Relaxed structures: PbGeP2

Biaxial strain was applied to PbGeP2 in the (0001) plane. Positive strain is tensile. Indices refer to the conventional cell of the ordered crystal (P3m1). The atoms and the rest of the lattice relaxed, so that the only stress is the imposed one.

PbGeP2 (P3m1), -1.2% biaxial strain in the (0001) plane, relaxed in r2SCAN+D3(BJ) (VASP):
{"group": "P3m1", "cell": {"a": 3.755, "c": 8.719}, "sites": [["Ge", "1a", 0, 0, 0.4573], ["P", "1a", 0, 0, 0.1949], ["P", "1c", "2/3", "1/3", 0.572], ["Pb", "1c", "2/3", "1/3", 0.0257]]}

PbGeP2 (P3m1), -1.2% biaxial strain in the (0001) plane, relaxed in PBE+D3(BJ) (GPAW):
{"group": "P3m1", "cell": {"a": 3.767, "c": 8.586}, "sites": [["Ge", "1a", 0, 0, 0.4602], ["P", "1a", 0, 0, 0.1916], ["P", "1c", "2/3", "1/3", 0.5793], ["Pb", "1c", "2/3", "1/3", 0.019]]}

PbGeP2 (P3m1), -2.4% biaxial strain in the (0001) plane, relaxed in r2SCAN+D3(BJ) (VASP):
{"group": "P3m1", "cell": {"a": 3.709, "c": 8.748}, "sites": [["Ge", "1a", 0, 0, 0.4569], ["P", "1a", 0, 0, 0.1958], ["P", "1c", "2/3", "1/3", 0.5726], ["Pb", "1c", "2/3", "1/3", 0.0248]]}

PbGeP2 (P3m1), -2.4% biaxial strain in the (0001) plane, relaxed in PBE+D3(BJ) (GPAW):
{"group": "P3m1", "cell": {"a": 3.722, "c": 8.591}, "sites": [["Ge", "1a", 0, 0, 0.4609], ["P", "1a", 0, 0, 0.1921], ["P", "1c", "2/3", "1/3", 0.5816], ["Pb", "1c", "2/3", "1/3", 0.0154]]}

PbGeP2 (P3m1), -3.6% biaxial strain in the (0001) plane, relaxed in r2SCAN+D3(BJ) (VASP):
{"group": "P3m1", "cell": {"a": 3.664, "c": 8.775}, "sites": [["Ge", "1a", 0, 0, 0.4564], ["P", "1a", 0, 0, 0.1965], ["P", "1c", "2/3", "1/3", 0.5733], ["Pb", "1c", "2/3", "1/3", 0.0239]]}

PbGeP2 (P3m1), -3.6% biaxial strain in the (0001) plane, relaxed in PBE+D3(BJ) (GPAW):
{"group": "P3m1", "cell": {"a": 3.676, "c": 8.612}, "sites": [["Ge", "1a", 0, 0, 0.4608], ["P", "1a", 0, 0, 0.1927], ["P", "1c", "2/3", "1/3", 0.5831], ["Pb", "1c", "2/3", "1/3", 0.0134]]}

PbGeP2 (P3m1), -3.6% biaxial strain in the (0001) plane, other dimensions held, relaxed in r2SCAN+D3(BJ) (VASP):
{"group": "P3m1", "cell": {"a": 3.664, "c": 8.679}, "sites": [["Ge", "1a", 0, 0, 0.4579], ["P", "1a", 0, 0, 0.1954], ["P", "1c", "2/3", "1/3", 0.5758], ["Pb", "1c", "2/3", "1/3", 0.021]]}

PbGeP2 (P3m1), -3.6% biaxial strain in the (0001) plane, other dimensions held, relaxed in PBE+D3(BJ) (GPAW):
{"group": "P3m1", "cell": {"a": 3.676, "c": 8.555}, "sites": [["Ge", "1a", 0, 0, 0.4617], ["P", "1a", 0, 0, 0.1921], ["P", "1c", "2/3", "1/3", 0.5845], ["Pb", "1c", "2/3", "1/3", 0.0117]]}
